Relaxed structures: Ag2In

In Ag2In at 2.5 GPa, every Ag atom was replaced by Ni or Au. Each began in the structure of Ag2In, and the atoms and the lattice relaxed at 2.5 GPa within its symmetry.

Ni2In (P63/mmc), at 2.5 GPa, relaxed in PBE (GPAW):
{"group": "P6_3/mmc", "cell": {"a": 4.287, "c": 5.213}, "sites": [["In", "2c", "1/3", "2/3", 0.25], ["Ni", "2a", 0, 0, 0], ["Ni", "2d", "1/3", "2/3", 0.75]]}

Au2In (P63/mmc), at 2.5 GPa, relaxed in PBE (GPAW) (doubtful):
{"group": "P6_3/mmc", "cell": {"a": 4.812, "c": 5.773}, "sites": [["Au", "2a", 0, 0, 0], ["Au", "2d", "1/3", "2/3", 0.75], ["In", "2c", "1/3", "2/3", 0.25]]}
